Relaxed structures: Cs2VF4

In Cs2VF4, one F atom in 20 (next to 1 V) was replaced by O, S or Cl. All runs used one cell of 35 atoms, in which the atoms and the lattice relaxed.

Cs2VF4 (I4/mmm), spin-polarized, not the ground state, relaxed in r2SCAN:
{"group": "I4/mmm", "cell": {"a": 4.261, "c": 14.74}, "sites": [["Cs", "4e", 0, 0, 0.3512], ["F", "4c", 0, 0.5, 0], ["F", "4e", 0, 0, 0.1408], ["V", "2a", 0, 0, 0]]}

Cs2VF4 (I4/mmm), spin-polarized, not the ground state, relaxed in PBEsol:
{"group": "I4/mmm", "cell": {"a": 4.226, "c": 14.59}, "sites": [["Cs", "4e", 0, 0, 0.3522], ["F", "4c", 0, 0.5, 0], ["F", "4e", 0, 0, 0.141], ["V", "2a", 0, 0, 0]]}

Cs2VF4 (I4/mmm), spin-polarized, not the ground state, relaxed in r2SCAN+rVV10:
{"group": "I4/mmm", "cell": {"a": 4.232, "c": 14.567}, "sites": [["Cs", "4e", 0, 0, 0.3503], ["F", "4c", 0, 0.5, 0], ["F", "4e", 0, 0, 0.1421], ["V", "2a", 0, 0, 0]]}

O substituting for F (next to 1 V) in Cs2VF4 (I4/mmm), 1 in 20, spin-polarized, not the ground state, relaxed in r2SCAN (doubtful: the run may have ended in a false, metastable or unconverged electronic or spin state):
{"group": "I4", "cell": {"a": 9.493, "c": 14.766}, "sites": [["Cs", "2a", 0, 0, 0.5471], ["Cs", "2a", 0, 0, 0.8486], ["Cs", "8c", 0.0989, 0.2998, 0.3504], ["Cs", "8c", 0.1002, 0.3, 0.0505], ["F", "2a", 0, 0, 0.0677], ["F", "4b", 0, 0.5, 0.1999], ["F", "8c", 0.0984, 0.8041, 0.1986], ["F", "8c", 0.0993, 0.7992, 0.6996], ["F", "8c", 0.1008, 0.3008, 0.56], ["F", "8c", 0.1014, 0.2985, 0.8401], ["O", "2a", 0, 0, 0.3301], ["V", "2a", 0, 0, 0.2098], ["V", "8c", 0.1013, 0.3001, 0.7001]]}

O substituting for F (next to 1 V) in Cs2VF4 (I4/mmm), 1 in 20, spin-polarized, not the ground state, relaxed in PBEsol:
{"group": "I4", "cell": {"a": 9.409, "c": 14.62}, "sites": [["Cs", "2a", 0, 0, 0.1469], ["Cs", "2a", 0, 0, 0.4476], ["Cs", "8c", 0.0984, 0.2986, 0.9498], ["Cs", "8c", 0.0999, 0.2997, 0.6512], ["F", "2a", 0, 0, 0.6656], ["F", "4b", 0, 0.5, 0.3001], ["F", "8c", 0.099, 0.803, 0.7985], ["F", "8c", 0.0993, 0.7992, 0.2995], ["F", "8c", 0.1005, 0.3007, 0.1601], ["F", "8c", 0.1011, 0.2984, 0.4403], ["O", "2a", 0, 0, 0.9317], ["V", "2a", 0, 0, 0.8097], ["V", "8c", 0.1013, 0.3001, 0.3002]]}

O substituting for F (next to 1 V) in Cs2VF4 (I4/mmm), 1 in 20, spin-polarized, not the ground state, relaxed in r2SCAN+rVV10 (doubtful: the run may have ended in a false, metastable or unconverged electronic or spin state):
{"group": "I4", "cell": {"a": 9.429, "c": 14.588}, "sites": [["Cs", "2a", 0, 0, 0.1459], ["Cs", "2a", 0, 0, 0.4502], ["Cs", "8c", 0.0988, 0.3, 0.9513], ["Cs", "8c", 0.1003, 0.3001, 0.6494], ["F", "2a", 0, 0, 0.6663], ["F", "4b", 0, 0.5, 0.2999], ["F", "8c", 0.0985, 0.804, 0.7985], ["F", "8c", 0.0991, 0.7993, 0.2997], ["F", "8c", 0.1008, 0.3008, 0.1587], ["F", "8c", 0.1016, 0.2984, 0.4415], ["O", "2a", 0, 0, 0.9318], ["V", "2a", 0, 0, 0.8098], ["V", "8c", 0.1015, 0.3001, 0.3001]]}

S substituting for F (next to 1 V) in Cs2VF4 (I4/mmm), 1 in 20, spin-polarized, not the ground state, relaxed in r2SCAN (doubtful: the run may have ended in a false, metastable or unconverged electronic or spin state):
{"group": "I4", "cell": {"a": 9.526, "c": 15.256}, "sites": [["Cs", "2a", 0, 0, 0.164], ["Cs", "2a", 0, 0, 0.4457], ["Cs", "8c", 0.1029, 0.3187, 0.9508], ["Cs", "8c", 0.1046, 0.3007, 0.651], ["F", "2a", 0, 0, 0.6652], ["F", "4b", 0, 0.5, 0.2986], ["F", "8c", 0.0988, 0.7961, 0.3003], ["F", "8c", 0.0992, 0.8016, 0.7935], ["F", "8c", 0.1007, 0.3056, 0.1653], ["F", "8c", 0.1088, 0.2939, 0.433], ["S", "2a", 0, 0, 0.9551], ["V", "2a", 0, 0, 0.8015], ["V", "8c", 0.1041, 0.3012, 0.299]]}

S substituting for F (next to 1 V) in Cs2VF4 (I4/mmm), 1 in 20, spin-polarized, not the ground state, relaxed in PBEsol:
{"group": "I4", "cell": {"a": 9.431, "c": 15.185}, "sites": [["Cs", "2a", 0, 0, 0.1629], ["Cs", "2a", 0, 0, 0.4444], ["Cs", "8c", 0.1018, 0.3176, 0.9495], ["Cs", "8c", 0.1045, 0.2997, 0.6526], ["F", "2a", 0, 0, 0.6644], ["F", "4b", 0, 0.5, 0.2985], ["F", "8c", 0.0994, 0.7965, 0.3001], ["F", "8c", 0.0996, 0.8004, 0.7937], ["F", "8c", 0.1001, 0.3061, 0.1658], ["F", "8c", 0.1085, 0.2932, 0.4326], ["S", "2a", 0, 0, 0.9557], ["V", "2a", 0, 0, 0.8021], ["V", "8c", 0.1034, 0.301, 0.2991]]}

S substituting for F (next to 1 V) in Cs2VF4 (I4/mmm), 1 in 20, spin-polarized, not the ground state, relaxed in r2SCAN+rVV10 (doubtful: the run may have ended in a false, metastable or unconverged electronic or spin state):
{"group": "I4", "cell": {"a": 9.47, "c": 14.987}, "sites": [["Cs", "2a", 0, 0, 0.1655], ["Cs", "2a", 0, 0, 0.4485], ["Cs", "8c", 0.1025, 0.3193, 0.9525], ["Cs", "8c", 0.1051, 0.3011, 0.6487], ["F", "2a", 0, 0, 0.6617], ["F", "4b", 0, 0.5, 0.2983], ["F", "8c", 0.0989, 0.8018, 0.7927], ["F", "8c", 0.0991, 0.7953, 0.3012], ["F", "8c", 0.1006, 0.3054, 0.1632], ["F", "8c", 0.1097, 0.294, 0.4354], ["S", "2a", 0, 0, 0.9559], ["V", "2a", 0, 0, 0.8004], ["V", "8c", 0.1043, 0.3014, 0.2992]]}

Cl substituting for F (next to 1 V) in Cs2VF4 (I4/mmm), 1 in 20, spin-polarized, not the ground state, relaxed in r2SCAN:
{"group": "I4", "cell": {"a": 9.59, "c": 15.086}, "sites": [["Cl", "2a", 0, 0, 0.9568], ["Cs", "2a", 0, 0, 0.1683], ["Cs", "2a", 0, 0, 0.447], ["Cs", "8c", 0.1035, 0.3018, 0.6521], ["Cs", "8c", 0.1052, 0.3188, 0.948], ["F", "2a", 0, 0, 0.657], ["F", "4b", 0, 0.5, 0.2986], ["F", "8c", 0.0994, 0.8012, 0.7955], ["F", "8c", 0.0994, 0.7972, 0.3015], ["F", "8c", 0.1006, 0.3028, 0.1619], ["F", "8c", 0.1077, 0.2975, 0.4369], ["V", "2a", 0, 0, 0.7935], ["V", "8c", 0.1031, 0.301, 0.2991]]}

Cl substituting for F (next to 1 V) in Cs2VF4 (I4/mmm), 1 in 20, spin-polarized, not the ground state, relaxed in PBEsol:
{"group": "I4", "cell": {"a": 9.503, "c": 14.941}, "sites": [["Cl", "2a", 0, 0, 0.9566], ["Cs", "2a", 0, 0, 0.168], ["Cs", "2a", 0, 0, 0.4459], ["Cs", "8c", 0.1035, 0.3015, 0.6534], ["Cs", "8c", 0.1047, 0.3181, 0.9467], ["F", "2a", 0, 0, 0.6579], ["F", "4b", 0, 0.5, 0.2982], ["F", "8c", 0.0994, 0.8011, 0.7958], ["F", "8c", 0.0996, 0.7973, 0.3014], ["F", "8c", 0.1005, 0.3031, 0.1617], ["F", "8c", 0.1073, 0.2972, 0.4371], ["V", "2a", 0, 0, 0.7945], ["V", "8c", 0.1029, 0.3009, 0.2991]]}

Cl substituting for F (next to 1 V) in Cs2VF4 (I4/mmm), 1 in 20, spin-polarized, not the ground state, relaxed in r2SCAN+rVV10:
{"group": "I4", "cell": {"a": 9.526, "c": 14.854}, "sites": [["Cl", "2a", 0, 0, 0.9575], ["Cs", "2a", 0, 0, 0.1688], ["Cs", "2a", 0, 0, 0.4485], ["Cs", "8c", 0.1036, 0.3017, 0.6504], ["Cs", "8c", 0.1047, 0.319, 0.9496], ["F", "2a", 0, 0, 0.6545], ["F", "4b", 0, 0.5, 0.2982], ["F", "8c", 0.0993, 0.8011, 0.7952], ["F", "8c", 0.0997, 0.7966, 0.302], ["F", "8c", 0.1005, 0.3026, 0.1601], ["F", "8c", 0.1084, 0.2975, 0.4388], ["V", "2a", 0, 0, 0.793], ["V", "8c", 0.1031, 0.3011, 0.2992]]}

Cl substituting for F (next to 1 V) in Cs2VF4 (I4/mmm), 1 in 20, spin-polarized, not the ground state, relaxed in HSE06:
{"group": "I4", "cell": {"a": 9.641, "c": 15.364}, "sites": [["Cl", "2a", 0, 0, 0.3569], ["Cs", "2a", 0, 0, 0.5674], ["Cs", "2a", 0, 0, 0.8446], ["Cs", "8c", 0.1033, 0.3017, 0.0545], ["Cs", "8c", 0.1057, 0.3177, 0.3456], ["F", "2a", 0, 0, 0.0598], ["F", "4b", 0, 0.5, 0.1992], ["F", "8c", 0.0992, 0.7979, 0.7007], ["F", "8c", 0.0994, 0.8014, 0.1961], ["F", "8c", 0.1009, 0.3031, 0.564], ["F", "8c", 0.1063, 0.2976, 0.8347], ["V", "2a", 0, 0, 0.1941], ["V", "8c", 0.103, 0.301, 0.699]]}
